Relaxed structures: BaZnO2

In BaZnO2, a fraction x of the Zn atoms was replaced by Ni. Every composition used one cell of 12 atoms with 3 of these sites, and the atoms and the lattice relaxed.

BaZnO2 (P3121), relaxed in r2SCAN+rVV10:
{"group": "P3_121", "cell": {"a": 5.856, "c": 6.7}, "sites": [["Ba", "3a", 0, 0.3454, "2/3"], ["O", "6c", 0.126, 0.7023, 0.959], ["Zn", "3b", 0, 0.4148, "1/6"]]}

BaZnO2 (P3121), relaxed in HISS:
{"group": "P3_121", "cell": {"a": 5.863, "c": 6.695}, "sites": [["Ba", "3a", 0, 0.3457, "2/3"], ["O", "6c", 0.127, 0.7039, 0.9585], ["Zn", "3b", 0, 0.419, "1/6"]]}

Ba3Zn2NiO6 (C2), spin-polarized, relaxed in PBEsol:
{"group": "C2", "cell": {"a": 10.159, "b": 5.747, "c": 6.703, "beta": 90.86}, "sites": [["Ba", "2a", 0, 0.6555, 0], ["Ba", "4c", 0.1732, 0.1793, 0.3334], ["Ni", "2b", 0, 0.5892, 0.5], ["O", "4c", 0.0593, 0.3637, 0.7069], ["O", "4c", 0.1509, 0.7124, 0.3725], ["O", "4c", 0.2079, 0.9127, 0.9601], ["Zn", "4c", 0.2068, 0.2095, 0.8319]]}

Ba3Zn2NiO6 (C2), spin-polarized, relaxed in r2SCAN:
{"group": "C2", "cell": {"a": 10.252, "b": 5.799, "c": 6.747, "beta": 90.86}, "sites": [["Ba", "2a", 0, 0.655, 0], ["Ba", "4c", 0.1727, 0.1788, 0.3326], ["Ni", "2b", 0, 0.5878, 0.5], ["O", "4c", 0.0624, 0.3638, 0.7057], ["O", "4c", 0.151, 0.7109, 0.3717], ["O", "4c", 0.2089, 0.9153, 0.9611], ["Zn", "4c", 0.2077, 0.2098, 0.8321]]}

Ba3Zn2NiO6 (C2), spin-polarized, relaxed in r2SCAN+rVV10:
{"group": "C2", "cell": {"a": 10.211, "b": 5.772, "c": 6.72, "beta": 90.91}, "sites": [["Ba", "2a", 0, 0.6549, 0], ["Ba", "4c", 0.1726, 0.1783, 0.3325], ["Ni", "2b", 0, 0.5897, 0.5], ["O", "4c", 0.062, 0.3642, 0.7053], ["O", "4c", 0.1512, 0.7116, 0.3716], ["O", "4c", 0.2087, 0.9143, 0.9609], ["Zn", "4c", 0.207, 0.2093, 0.832]]}

Ba3Zn2NiO6 (C2), spin-polarized, relaxed in HISS:
{"group": "C2", "cell": {"a": 10.224, "b": 5.791, "c": 6.721, "beta": 90.93}, "sites": [["Ba", "2a", 0, 0.6547, 0], ["Ba", "4c", 0.1728, 0.1783, 0.3319], ["Ni", "2b", 0, 0.5849, 0.5], ["O", "4c", 0.0624, 0.363, 0.707], ["O", "4c", 0.151, 0.7127, 0.372], ["O", "4c", 0.2085, 0.9151, 0.9596], ["Zn", "4c", 0.2087, 0.2111, 0.8326]]}

Ba3ZnNi2O6 (C2), spin-polarized, relaxed in PBEsol:
{"group": "C2", "cell": {"a": 9.927, "b": 5.801, "c": 6.686, "beta": 90.21}, "sites": [["Ba", "2b", 0, 0.3534, 0.5], ["Ba", "4c", 0.1739, 0.8287, 0.1659], ["Ni", "4c", 0.2073, 0.8023, 0.6635], ["O", "4c", 0.0684, 0.6338, 0.795], ["O", "4c", 0.1507, 0.2693, 0.1289], ["O", "4c", 0.2148, 0.0828, 0.534], ["Zn", "2a", 0, 0.4128, 0]]}

Ba3ZnNi2O6 (C2), spin-polarized, relaxed in r2SCAN:
{"group": "C2", "cell": {"a": 10.005, "b": 5.882, "c": 6.76, "beta": 90.65}, "sites": [["Ba", "2b", 0, 0.3521, 0.5], ["Ba", "4c", 0.1747, 0.8304, 0.1663], ["Ni", "4c", 0.2072, 0.7984, 0.6647], ["O", "4c", 0.068, 0.6329, 0.7963], ["O", "4c", 0.1498, 0.2709, 0.1285], ["O", "4c", 0.2182, 0.0835, 0.533], ["Zn", "2a", 0, 0.4156, 0]]}

BaNiO2 (P3121), spin-polarized, relaxed in r2SCAN+rVV10:
{"group": "P3_121", "cell": {"a": 5.777, "c": 6.728}, "sites": [["Ba", "3a", 0, 0.3488, "2/3"], ["Ni", "3b", 0, 0.4092, "1/6"], ["O", "6c", 0.1304, 0.6989, 0.9668]]}
